Relaxed structures: Zn7S4Se3

The amount of P in Zn7S4Se3 was varied, by putting it in place of one S atom (site 1 of 4) in cells of 42 and 14 atoms. In each cell the atoms and the lattice relaxed.

Zn7S4Se3 (R3m), relaxed in r2SCAN+D3(BJ):
{"group": "R3m", "cell": {"a": 3.87, "c": 66.623}, "sites": [["S", "3a", 0, 0, 0.0339], ["S", "3a", 0, 0, 0.3213], ["S", "3a", 0, 0, 0.8462], ["S", "3a", 0, 0, 0.9419], ["Se", "3a", 0, 0, 0.4645], ["Se", "3a", 0, 0, 0.5605], ["Se", "3a", 0, 0, 0.748], ["Zn", "3a", 0, 0, 0.2863], ["Zn", "3a", 0, 0, 0.428], ["Zn", "3a", 0, 0, 0.5238], ["Zn", "3a", 0, 0, 0.7114], ["Zn", "3a", 0, 0, 0.8113], ["Zn", "3a", 0, 0, 0.9072], ["Zn", "3a", 0, 0, 0.9989]]}

Zn7S4Se3 (R3m), relaxed in HSE06:
{"group": "R3m", "cell": {"a": 3.918, "c": 67.335}, "sites": [["S", "3a", 0, 0, 0.0339], ["S", "3a", 0, 0, 0.3213], ["S", "3a", 0, 0, 0.8462], ["S", "3a", 0, 0, 0.9419], ["Se", "3a", 0, 0, 0.4646], ["Se", "3a", 0, 0, 0.5605], ["Se", "3a", 0, 0, 0.7481], ["Zn", "3a", 0, 0, 0.2863], ["Zn", "3a", 0, 0, 0.428], ["Zn", "3a", 0, 0, 0.5238], ["Zn", "3a", 0, 0, 0.7115], ["Zn", "3a", 0, 0, 0.8113], ["Zn", "3a", 0, 0, 0.9071], ["Zn", "3a", 0, 0, 0.9989]]}

Zn7S4Se3 (R3m), relaxed in HSEsol:
{"group": "R3m", "cell": {"a": 3.873, "c": 66.548}, "sites": [["S", "3a", 0, 0, 0.0339], ["S", "3a", 0, 0, 0.3213], ["S", "3a", 0, 0, 0.8462], ["S", "3a", 0, 0, 0.9419], ["Se", "3a", 0, 0, 0.4646], ["Se", "3a", 0, 0, 0.5605], ["Se", "3a", 0, 0, 0.7481], ["Zn", "3a", 0, 0, 0.2863], ["Zn", "3a", 0, 0, 0.428], ["Zn", "3a", 0, 0, 0.5238], ["Zn", "3a", 0, 0, 0.7114], ["Zn", "3a", 0, 0, 0.8113], ["Zn", "3a", 0, 0, 0.9071], ["Zn", "3a", 0, 0, 0.9989]]}

P substituting for S (site 1 of 4) in Zn7S4Se3 (R3m), 8.33% P, relaxed in r2SCAN:
42
Lattice="5.8358 3.3693 -0.0011 5.8357 -3.3691 -0.0006 -1.9421 -1.1212 -22.3461" pbc="T T T"
S 1.947 -1.122 -20.063
P 5.838 -1.122 -20.072
S 3.893 2.247 -20.064
Zn 5.838 -3.33 -19.385
Zn 3.925 -0.018 -19.385
Zn 7.752 -0.017 -19.387
Se 0.002 -0.013 -16.886
Se 3.88 0.008 -16.886
Se 7.794 0.008 -16.887
Zn 3.906 -2.237 -15.995
Zn 7.769 -2.237 -15.995
Zn 5.838 1.109 -15.995
Se 3.894 -2.244 -13.544
Se 7.782 -2.244 -13.544
Se 5.838 1.123 -13.544
Zn 0.002 0 -12.641
Zn 3.892 0.002 -12.641
Zn 7.784 0.002 -12.643
S 0.001 0.001 -10.312
S 3.892 0.001 -10.312
S 7.783 0.001 -10.313
Zn 3.892 -2.245 -9.572
Zn 1.947 1.124 -9.572
Zn 5.838 1.124 -9.572
Se 3.89 -2.246 -7.121
Se 7.782 -2.244 -7.122
Se 5.838 1.123 -7.122
Zn 0.001 0.001 -6.224
Zn 3.892 0.001 -6.225
Zn 7.782 0.001 -6.216
S 0.001 0 -3.905
S 3.891 0 -3.905
S 7.782 0 -3.898
Zn 1.946 -1.119 -3.149
Zn 5.833 -1.125 -3.149
Zn 3.895 2.244 -3.15
S 1.946 -1.114 -0.821
S 5.829 -1.127 -0.821
S 3.898 2.242 -0.822
Zn 0 0 -0.062
Zn 3.891 0 -0.063
Zn 7.782 0.001 -0.036

P substituting for S (site 1 of 4) in Zn7S4Se3 (R3m), 8.33% P, relaxed in PBEsol:
42
Lattice="5.799 3.3481 -0.0014 5.7991 -3.3482 -0.0007 -1.9291 -1.1138 -22.2142" pbc="T T T"
P 5.802 -1.115 -19.952
S 1.936 -1.114 -19.946
S 3.869 2.233 -19.947
Zn 5.802 -3.314 -19.28
Zn 3.897 -0.015 -19.28
Zn 7.707 -0.014 -19.282
Se 0.002 -0.013 -16.794
Se 3.856 0.008 -16.794
Se 7.746 0.008 -16.796
Zn 3.882 -2.223 -15.903
Zn 7.721 -2.223 -15.903
Zn 5.801 1.102 -15.903
Se 3.87 -2.23 -13.466
Se 7.733 -2.23 -13.466
Se 5.801 1.116 -13.466
Zn 0.003 0 -12.564
Zn 3.868 0.002 -12.564
Zn 7.736 0.002 -12.566
S 0.002 0.001 -10.247
S 3.867 0.001 -10.248
S 7.734 0.001 -10.25
Zn 3.867 -2.231 -9.517
Zn 1.935 1.117 -9.517
Zn 5.801 1.117 -9.518
Se 3.866 -2.232 -7.079
Se 7.733 -2.23 -7.08
Se 5.802 1.116 -7.08
Zn 0.002 0.001 -6.181
Zn 3.868 0.001 -6.182
Zn 7.733 0.001 -6.172
S 0.001 0.001 -3.877
S 3.867 0 -3.878
S 7.733 0 -3.87
Zn 1.934 -1.111 -3.128
Zn 5.796 -1.118 -3.128
Zn 3.871 2.23 -3.128
S 1.934 -1.107 -0.814
S 5.793 -1.12 -0.814
S 3.874 2.228 -0.814
Zn 0.001 0 -0.061
Zn 3.867 0 -0.061
Zn 7.734 0.001 -0.038

P substituting for S (site 1 of 4) in Zn7S4Se3 (R3m), 8.33% P, relaxed in r2SCAN+D3(BJ):
42
Lattice="5.8031 3.3504 -0.001 5.8029 -3.3502 -0.0005 -1.9314 -1.1151 -22.236" pbc="T T T"
S 1.936 -1.115 -19.964
P 5.805 -1.116 -19.974
S 3.871 2.235 -19.964
Zn 5.805 -3.314 -19.289
Zn 3.901 -0.017 -19.289
Zn 7.709 -0.016 -19.291
Se 0.002 -0.013 -16.806
Se 3.858 0.008 -16.806
Se 7.751 0.008 -16.807
Zn 3.884 -2.224 -15.915
Zn 7.725 -2.224 -15.916
Zn 5.805 1.102 -15.916
Se 3.872 -2.231 -13.479
Se 7.738 -2.232 -13.479
Se 5.805 1.116 -13.479
Zn 0.002 0 -12.577
Zn 3.87 0.002 -12.577
Zn 7.741 0.002 -12.579
S 0.001 0 -10.26
S 3.87 0.001 -10.26
S 7.739 0.001 -10.262
Zn 3.87 -2.233 -9.525
Zn 1.936 1.118 -9.525
Zn 5.805 1.117 -9.525
Se 3.868 -2.234 -7.087
Se 7.738 -2.231 -7.088
Se 5.805 1.117 -7.088
Zn 0.001 0.001 -6.192
Zn 3.87 0.001 -6.192
Zn 7.738 0.001 -6.183
S 0 0 -3.884
S 3.869 0 -3.885
S 7.738 0 -3.876
Zn 1.935 -1.112 -3.134
Zn 5.8 -1.118 -3.134
Zn 3.873 2.232 -3.134
S 1.935 -1.108 -0.816
S 5.796 -1.121 -0.816
S 3.876 2.23 -0.817
Zn 0 0 -0.062
Zn 3.869 0 -0.063
Zn 7.738 0.001 -0.038

P substituting for S (site 1 of 4) in Zn7S4Se3 (R3m), 8.33% P, relaxed in HSE06:
42
Lattice="5.8732 3.3909 -0.0002 5.8732 -3.3909 -0.0001 -1.9573 -1.13 -22.5048" pbc="T T T"
S 1.958 -1.13 -20.212
P 5.874 -1.13 -20.223
S 3.916 2.261 -20.212
Zn 5.874 -3.36 -19.508
Zn 3.942 -0.015 -19.508
Zn 7.805 -0.015 -19.509
Se 0 -0.013 -17
Se 3.904 0.007 -17
Se 7.842 0.007 -17
Zn 3.929 -2.252 -16.097
Zn 7.817 -2.252 -16.097
Zn 5.873 1.114 -16.097
Se 3.917 -2.259 -13.633
Se 7.83 -2.26 -13.633
Se 5.873 1.129 -13.633
Zn 0 -0.001 -12.726
Zn 3.915 0.001 -12.726
Zn 7.832 0.001 -12.727
S 0 0 -10.383
S 3.915 0 -10.383
S 7.831 0 -10.384
Zn 3.915 -2.261 -9.637
Zn 1.958 1.131 -9.637
Zn 5.874 1.13 -9.637
Se 3.914 -2.261 -7.172
Se 7.831 -2.259 -7.172
Se 5.875 1.13 -7.172
Zn 0 0 -6.274
Zn 3.916 0 -6.274
Zn 7.831 0 -6.265
S 0 0 -3.936
S 3.916 0 -3.936
S 7.831 0 -3.928
Zn 1.958 -1.126 -3.178
Zn 5.869 -1.132 -3.178
Zn 3.919 2.258 -3.178
S 1.958 -1.12 -0.833
S 5.864 -1.135 -0.833
S 3.924 2.255 -0.833
Zn 0 0 -0.078
Zn 3.915 0 -0.078
Zn 7.831 0 -0.051

P substituting for S (site 1 of 4) in Zn7S4Se3 (R3m), 25% P, spin-polarized, relaxed in r2SCAN:
14
Lattice="-3.8674 0 0 1.9337 3.3493 0 1.9337 -1.1164 -22.6278" pbc="T T T"
P 0 2.233 -20.38
Zn 0 0 -19.531
Se 0 0 -17.05
Zn 1.934 1.116 -16.136
Se 1.934 1.116 -13.684
Zn 0 0 -12.762
S 0 0 -10.437
Zn -1.934 1.116 -9.682
Se -1.934 1.116 -7.235
Zn 0 0 -6.307
S 0 0 -4
Zn 0 2.233 -3.223
S 0 2.233 -0.907
Zn 0 0 -0.09

P substituting for S (site 1 of 4) in Zn7S4Se3 (R3m), 25% P, spin-polarized, relaxed in PBEsol:
14
Lattice="-3.8425 0 0 1.9213 3.3277 0 1.9213 -1.1092 -22.5012" pbc="T T T"
P 0 2.218 -20.269
Zn 0 0 -19.431
Se 0 0 -16.965
Zn 1.921 1.109 -16.046
Se 1.921 1.109 -13.61
Zn 0 0 -12.686
S 0 0 -10.375
Zn -1.921 1.109 -9.628
Se -1.921 1.109 -7.193
Zn 0 0 -6.265
S 0 0 -3.971
Zn 0 2.218 -3.203
S 0 2.218 -0.899
Zn 0 0 -0.092

P substituting for S (site 1 of 4) in Zn7S4Se3 (R3m), 25% P, spin-polarized, relaxed in r2SCAN+D3(BJ):
14
Lattice="-3.8449 0 0 1.9224 3.3298 0 1.9224 -1.1099 -22.5204" pbc="T T T"
P 0 2.22 -20.282
Zn 0 0 -19.438
Se 0 0 -16.973
Zn 1.922 1.11 -16.058
Se 1.922 1.11 -13.622
Zn 0 0 -12.7
S 0 0 -10.388
Zn -1.922 1.11 -9.636
Se -1.922 1.11 -7.203
Zn 0 0 -6.275
S 0 0 -3.98
Zn 0 2.22 -3.207
S 0 2.22 -0.901
Zn 0 0 -0.088

P substituting for S (site 1 of 4) in Zn7S4Se3 (R3m), 25% P, spin-polarized, relaxed in HSE06:
14
Lattice="-3.9007 0 0 1.9504 3.3781 0 1.9504 -1.126 -22.7544" pbc="T T T"
P 0 2.252 -20.509
Zn 0 0 -19.595
Se 0 0 -17.124
Zn 1.95 1.126 -16.214
Se 1.95 1.126 -13.75
Zn 0 0 -12.835
S 0 0 -10.491
Zn -1.95 1.126 -9.739
Se -1.95 1.126 -7.273
Zn 0 0 -6.358
S 0 0 -4.024
Zn 0 2.252 -3.258
S 0 2.252 -0.916
Zn 0 0 -0.128

P substituting for S (site 1 of 4) in Zn7S4Se3 (R3m), 25% P, spin-polarized, relaxed in HSEsol:
14
Lattice="-3.8536 0 0 1.9268 3.3373 0 1.9268 -1.1124 -22.4897" pbc="T T T"
P 0 2.225 -20.269
Zn 0 0 -19.367
Se 0 0 -16.928
Zn 1.927 1.112 -16.025
Se 1.927 1.112 -13.592
Zn 0 0 -12.685
S 0 0 -10.368
Zn -1.927 1.112 -9.625
Se -1.927 1.112 -7.19
Zn 0 0 -6.283
S 0 0 -3.976
Zn 0 2.225 -3.221
S 0 2.225 -0.904
Zn 0 0 -0.125
